Relaxed structures: PtInGa

In PtInGa, one Ga atom in 8 was replaced by Al, Sn or Pb. All runs used one cell of 24 atoms, in which the atoms and the lattice relaxed.

Al substituting for Ga in PtInGa (F-43m), 1 in 8, relaxed in PBE (VASP):
{"group": "F-43m", "cell": {"a": 12.527}, "sites": [["Al", "4d", 0.25, 0.25, 0.75], ["Ga", "4c", 0.25, 0.25, 0.25], ["Ga", "24f", 0, 0, 0.2501], ["In", "4a", 0, 0, 0], ["In", "4b", 0, 0, 0.5], ["In", "24g", 0.0001, 0.25, 0.25], ["Pt", "16e", 0.1249, 0.1249, 0.1249], ["Pt", "16e", 0.1264, 0.1264, 0.6264]]}

Sn substituting for Ga in PtInGa (F-43m), 1 in 8, relaxed in PBE (VASP):
{"group": "F-43m", "cell": {"a": 12.599}, "sites": [["Ga", "4c", 0.25, 0.25, 0.25], ["Ga", "24f", 0, 0, 0.2508], ["In", "4a", 0, 0, 0], ["In", "4b", 0, 0, 0.5], ["In", "24g", 0.0029, 0.25, 0.25], ["Pt", "16e", 0.1235, 0.1235, 0.6235], ["Pt", "16e", 0.1245, 0.1245, 0.1245], ["Sn", "4d", 0.25, 0.25, 0.75]]}

Pb substituting for Ga in PtInGa (F-43m), 1 in 8, relaxed in PBE (VASP):
{"group": "F-43m", "cell": {"a": 12.66}, "sites": [["Ga", "4c", 0.25, 0.25, 0.25], ["Ga", "24f", 0, 0, 0.2502], ["In", "4a", 0, 0, 0], ["In", "4b", 0, 0, 0.5], ["In", "24g", 0.0036, 0.25, 0.25], ["Pb", "4d", 0.25, 0.25, 0.75], ["Pt", "16e", 0.1207, 0.1207, 0.6207], ["Pt", "16e", 0.1246, 0.1246, 0.1246]]}
